Relaxed structures: Ge5Si9C2

One point defect at a time was put into Ge5Si9C2: Si vacancy (site 6 of 6); Ge vacancy (next to 2 C and 2 Si); Cu interstitial. The perfect cell has 32 atoms. Its lattice was held, and the atoms relaxed.

Ge5Si9C2 (Pmm2), relaxed in r2SCAN:
{"group": "Pmm2", "cell": {"a": 3.719, "b": 14.932, "c": 5.258}, "sites": [["C", "2g", 0, 0.246, 0.4859], ["Ge", "1c", 0.5, 0, 0.7742], ["Ge", "2g", 0, 0.3584, 0.2679], ["Ge", "2h", 0.5, 0.248, 0.6947], ["Si", "1a", 0, 0, 0.4984], ["Si", "1b", 0, 0.5, 0.5065], ["Si", "1d", 0.5, 0.5, 0.77], ["Si", "2g", 0, 0.1412, 0.2747], ["Si", "2h", 0.5, 0.1334, 0.0092], ["Si", "2h", 0.5, 0.3673, 0.9931]]}

Ge5Si9C2 (Pmm2), relaxed in PBEsol:
{"group": "Pmm2", "cell": {"a": 3.707, "b": 14.908, "c": 5.25}, "sites": [["C", "2g", 0, 0.246, 0.4871], ["Ge", "1c", 0.5, 0, 0.7756], ["Ge", "2g", 0, 0.358, 0.2691], ["Ge", "2h", 0.5, 0.2478, 0.6916], ["Si", "1a", 0, 0, 0.4966], ["Si", "1b", 0, 0.5, 0.5058], ["Si", "1d", 0.5, 0.5, 0.7719], ["Si", "2g", 0, 0.1416, 0.2756], ["Si", "2h", 0.5, 0.1341, 0.0091], ["Si", "2h", 0.5, 0.3666, 0.9925]]}

A neutral Si vacancy (site 6 of 6) in Ge5Si9C2 (Pmm2), 32-atom cell, relaxed in r2SCAN:
{"group": "Amm2", "cell": {"a": 14.932, "b": 7.439, "c": 10.517}, "sites": [["C", "4c", 0.2468, 0, 0.7541], ["C", "4c", 0.2471, 0, 0.2572], ["Ge", "4c", 0.3591, 0, 0.3699], ["Ge", "4c", 0.3635, 0, 0.8553], ["Ge", "4d", 0, 0.2497, 0.1118], ["Ge", "8f", 0.2496, 0.2464, 0.1507], ["Si", "2a", 0, 0, 0.2507], ["Si", "2a", 0, 0, 0.7502], ["Si", "2b", 0.5, 0, 0.2502], ["Si", "4c", 0.1418, 0, 0.362], ["Si", "4c", 0.1428, 0, 0.8606], ["Si", "4e", 0.5, 0.2321, 0.6313], ["Si", "8f", 0.1341, 0.249, 0.9941], ["Si", "8f", 0.3731, 0.2469, 0.0046]]}

A neutral Si vacancy (site 6 of 6) in Ge5Si9C2 (Pmm2), 32-atom cell, relaxed in PBEsol:
{"group": "Amm2", "cell": {"a": 14.908, "b": 7.413, "c": 10.499}, "sites": [["C", "4c", 0.248, 0, 0.2569], ["C", "4c", 0.2498, 0, 0.7531], ["Ge", "4c", 0.3595, 0, 0.3708], ["Ge", "4c", 0.3711, 0, 0.848], ["Ge", "4d", 0, 0.2495, 0.1104], ["Ge", "8f", 0.2516, 0.246, 0.1513], ["Si", "2a", 0, 0, 0.2521], ["Si", "2a", 0, 0, 0.7516], ["Si", "2b", 0.5, 0, 0.2475], ["Si", "4c", 0.1428, 0, 0.3612], ["Si", "4c", 0.1454, 0, 0.8589], ["Si", "4e", 0.5, 0.2162, 0.6403], ["Si", "8f", 0.1356, 0.2486, 0.9941], ["Si", "8f", 0.3761, 0.2448, 0.0053]]}

A neutral Ge vacancy (next to 2 C and 2 Si) in Ge5Si9C2 (Pmm2), 32-atom cell, relaxed in r2SCAN:
31
Lattice="-3.7194 0 -5.2584 3.7194 0 -5.2584 0 -14.9323 0" pbc="T T T"
Ge -0.07 -9.628 -9.065
Ge -0.023 -5.381 -9.106
Si -0.023 -2.085 -9.077
Si -0.07 -12.768 -9.039
C -0.282 -11.251 -7.998
C -0.04 -3.673 -7.979
Si -0.057 -14.89 -7.908
Si -0.044 -7.509 -7.848
Ge -1.86 -3.701 -6.851
Ge 1.86 -3.71 -6.863
Ge -1.86 -11.22 -6.815
Ge 1.86 -14.661 -6.531
Si 1.86 -7.753 -6.53
Ge -1.86 -14.888 -6.371
Si -1.86 -7.5 -6.392
Si 1.86 -9.903 -5.384
Si 1.86 -12.512 -5.313
Si 1.86 -5.645 -5.344
Si -1.86 -5.489 -5.27
Si 1.86 -1.847 -5.267
Si -1.86 -9.483 -5.201
Si -1.86 -1.982 -5.19
Si -1.86 -12.888 -5.124
Si 0.07 -12.768 -3.781
Ge 0.07 -9.628 -3.807
Ge 0.023 -5.381 -3.847
Si 0.023 -2.085 -3.818
C 0.282 -11.251 -2.74
C 0.04 -3.673 -2.72
Si 0.057 -14.89 -2.649
Si 0.044 -7.509 -2.59

A neutral Ge vacancy (next to 2 C and 2 Si) in Ge5Si9C2 (Pmm2), 32-atom cell, relaxed in PBEsol:
31
Lattice="-3.7066 0 -5.2496 3.7066 0 -5.2496 0 -14.9076 0" pbc="T T T"
Ge -0.029 -5.364 -9.089
Si -0.028 -2.086 -9.06
Si -0.076 -12.74 -9.015
Ge -0.082 -9.617 -9.045
C -0.263 -11.229 -7.959
C -0.043 -3.668 -7.963
Si -0.066 -14.867 -7.905
Si -0.051 -7.493 -7.841
Ge -1.853 -3.692 -6.853
Ge 1.853 -3.705 -6.869
Ge -1.853 -11.2 -6.802
Ge 1.853 -14.626 -6.522
Si 1.853 -7.758 -6.522
Si -1.853 -7.488 -6.366
Ge -1.853 -14.859 -6.344
Si 1.853 -9.919 -5.413
Si 1.853 -5.644 -5.352
Si 1.853 -12.474 -5.323
Si -1.853 -5.469 -5.263
Si 1.853 -1.842 -5.271
Si -1.853 -9.472 -5.181
Si -1.853 -1.988 -5.179
Si -1.853 -12.857 -5.101
Si 0.076 -12.74 -3.766
Ge 0.082 -9.617 -3.796
Ge 0.029 -5.364 -3.839
Si 0.028 -2.086 -3.81
Si 0.066 -14.867 -2.655
C 0.263 -11.229 -2.71
C 0.043 -3.668 -2.713
Si 0.051 -7.493 -2.591

A neutral Cu interstitial in Ge5Si9C2 (Pmm2), 32-atom cell, relaxed in r2SCAN:
{"group": "Amm2", "cell": {"a": 14.932, "b": 7.439, "c": 10.517}, "sites": [["C", "4c", 0.241, 0, 0.2521], ["C", "4c", 0.2454, 0, 0.7551], ["Cu", "2b", 0.5, 0, 0.4936], ["Ge", "4c", 0.3504, 0, 0.3658], ["Ge", "4c", 0.3575, 0, 0.8643], ["Ge", "4d", 0, 0.2497, 0.6112], ["Ge", "8f", 0.2461, 0.2493, 0.6512], ["Si", "2a", 0, 0, 0.2479], ["Si", "2a", 0, 0, 0.7491], ["Si", "2b", 0.5, 0, 0.2616], ["Si", "2b", 0.5, 0, 0.7471], ["Si", "4c", 0.1383, 0, 0.3601], ["Si", "4c", 0.1408, 0, 0.8613], ["Si", "4e", 0.5, 0.2387, 0.1203], ["Si", "8f", 0.1328, 0.2494, 0.4928], ["Si", "8f", 0.3667, 0.248, 0.0042]]}

A neutral Cu interstitial in Ge5Si9C2 (Pmm2), 32-atom cell, relaxed in PBEsol:
{"group": "Amm2", "cell": {"a": 14.908, "b": 7.413, "c": 10.499}, "sites": [["C", "4c", 0.2407, 0, 0.251], ["C", "4c", 0.2455, 0, 0.7542], ["Cu", "2b", 0.5, 0, 0.497], ["Ge", "4c", 0.3491, 0, 0.3659], ["Ge", "4c", 0.3573, 0, 0.8632], ["Ge", "4d", 0, 0.2495, 0.61], ["Ge", "8f", 0.2462, 0.2494, 0.6521], ["Si", "2a", 0, 0, 0.2482], ["Si", "2a", 0, 0, 0.7497], ["Si", "2b", 0.5, 0, 0.266], ["Si", "2b", 0.5, 0, 0.7465], ["Si", "4c", 0.1385, 0, 0.3592], ["Si", "4c", 0.1413, 0, 0.8604], ["Si", "4e", 0.5, 0.2354, 0.1208], ["Si", "8f", 0.1335, 0.2494, 0.4924], ["Si", "8f", 0.3667, 0.2477, 0.0044]]}
